Monoclinic SnZr3S2Se6 from first principles

This crystal was modelled from HfZr3S2Se6 (Pm; itself made from ZrSe2 by substitution) by replacing Hf by Sn.

How was it computed?
Structure relaxed by PBE+D3(BJ) in the program VASP. Relaxed separately: the machine-learned potential PET-MAD-S 1.6+D3(BJ).

Computing times, on virtual CPUs of a shared server
Method | k-points | One run
PBE+D3(BJ) (VASP) | 5×9×3 | 2.8 min on 6 CPUs
r2SCAN+rVV10 (VASP) | 5×9×3 | 6.4 min on 12 CPUs
HSE03 (VASP) | 3×5×2 | 8.6 min on 16 CPUs
PET-MAD-S 1.6+D3(BJ) | n/a | under 1 s on 1 CPU
One run is the wall time to compute the 12-atom cell from scratch, at fixed geometry with those k-points, plus any analysis of its bands, orbitals and charges, which differs between methods.

The formation energy's elemental references include the S8 molecule.

Where are the atoms?
The crystal is monoclinic, Pm (No. 6), with a = 6.520 Å, b = 3.716 Å, c = 11.973 Å, β = 90.1°. Its sites are S 1b (0.829, 1/2, 0.8799), 1a (0.342, 0, 0.3794); Se 1b (0.830, 1/2, 0.3608), 1a (0.663, 0, 0.1311), 1a (0.688, 0, 0.6348), 1b (0.166, 1/2, 0.1310), 1a (0.327, 0, 0.8639), 1b (0.152, 1/2, 0.6318); Zr 1a (0.994, 0, 0.9963), 1a (0.011, 0, 0.4859), 1b (0.499, 1/2, 0.9963); Sn 1b (0.499, 1/2, 0.5088).

What is known of its stability?
At 0 K, PET-MAD-S 1.6+D3(BJ) finds no imaginary vibration in a supercell of 48 atoms.

What does the calculation predict?
Formation energy (eV/atom): PBE+D3(BJ) gives −1.131, PET-MAD-S 1.6+D3(BJ) gives −1.339
Volume per atom (Å³): PBE+D3(BJ) gives 24.18, PET-MAD-S 1.6+D3(BJ) gives 25.10
Bulk modulus (GPa): PET-MAD-S 1.6+D3(BJ) gives 34

It has no band gap in PBE+D3(BJ). The tight-binding model GFN1-xTB disagrees on the volume per atom, giving 22.36 Å³.